Magnetic moments of Be15V6Mn8 (Fm-3m)

The starting structure is that of Be15Ta6Cu8 (Fm-3m), with Cu replaced by Mn, and Ta replaced by V.

VASP relaxed the atoms and the lattice in PBE, with PBE PAW potentials (Be, V_pv, Mn_pv), a 520 eV cutoff, Gaussian smearing of 0.1 eV and 5×5×5 k-points along the computed cell's own vectors. The spins are collinear and spin–orbit coupling is left out, so no moment has an orbital part. An atom's moment is the part within a sphere round it, so the atoms' moments needn't add up to the cell's. In a test, such moments on V to Ni lay typically 0.2 to 0.4 μB from measured ordered moments. In a test, a search of spin orders like the one below ended with antiparallel spins for three in four known antiferromagnets, and with parallel ones for seven in eight ferromagnets.

Computing times, on virtual CPUs of a shared server
Method | k-points | Work | Runs | Total CPU time
PBE (VASP) | 5×5×5 | 1 cell of 29 atoms, relaxed | 7 | 3.3 h
A total includes any relaxation, mostly from another method's geometry, and further runs for band edges, spin states, other properties or references, whose cells and meshes can differ.

The PBE formation energy is against the pure elements, each relaxed by the same method, and has no fitted corrections. In a test on known compounds, such values lay typically 0.05 eV per atom from measured enthalpies, and over 0.18 in one case of ten. It doesn't show whether the crystal is stable against other compounds.

The crystal is cubic (Fm-3m). Its 29-atom cell in extended XYZ format, in Å:
29
Lattice="0 5.2463 5.2463 5.2463 0 5.2463 5.2463 5.2463 0" pbc="T T T"
Be 0 0 0
Be 2.623 2.623 0
Be 0 2.623 2.623
Be 5.246 2.623 2.623
Be 2.623 2.623 5.246
Be 2.623 5.246 2.623
Be 2.623 0 2.623
Be 1.818 3.428 1.818
Be 8.674 8.674 7.064
Be 7.064 8.674 8.674
Be 7.064 7.064 7.064
Be 3.428 1.818 1.818
Be 3.428 3.428 3.428
Be 1.818 1.818 3.428
Be 8.674 7.064 8.674
V 5.246 5.246 7.234
V 3.258 5.246 5.246
V 7.234 5.246 5.246
V 5.246 7.234 5.246
V 5.246 3.258 5.246
V 5.246 5.246 3.258
Mn 4.035 1.211 4.035
Mn 6.458 6.458 9.281
Mn 9.281 6.458 6.458
Mn 9.281 9.281 9.281
Mn 1.211 4.035 4.035
Mn 1.211 1.211 1.211
Mn 4.035 4.035 1.211
Mn 6.458 9.281 6.458

Spin moments in μB, in the same order of atoms:
PBE: 0.00 0.00 0.00 0.00 0.00 0.00 0.00 −0.03 0.03 0.03 0.03 −0.03 −0.03 −0.03 0.03 0.00 0.00 0.00 0.00 0.00 0.00 1.27 −1.27 −1.27 −1.27 1.27 1.27 1.27 −1.27

Net spin moment of the 29-atom cell: PBE gives 0.00 μB
Formation energy: PBE gives −0.058 eV/atom
Volume: PBE gives 9.96 Å³ per atom

In PBE the state given has antiparallel spins that cancel, and no gap or one of under 0.1 eV. Its spins started with sizes of 4 μB on Mn. The crystal was first relaxed from a start with parallel spins, and two other patterns of signs were then tried at that geometry. The lower lay 3 meV per atom of Mn below the first state, so it was relaxed in its turn and is the one given. The first had parallel spins, with a net moment of 4.88 μB for this cell. So small a difference leaves the true order open. The relaxation kept the symmetry of the atoms and their starting spins. Any distortions of under 0.02 Å were then averaged out.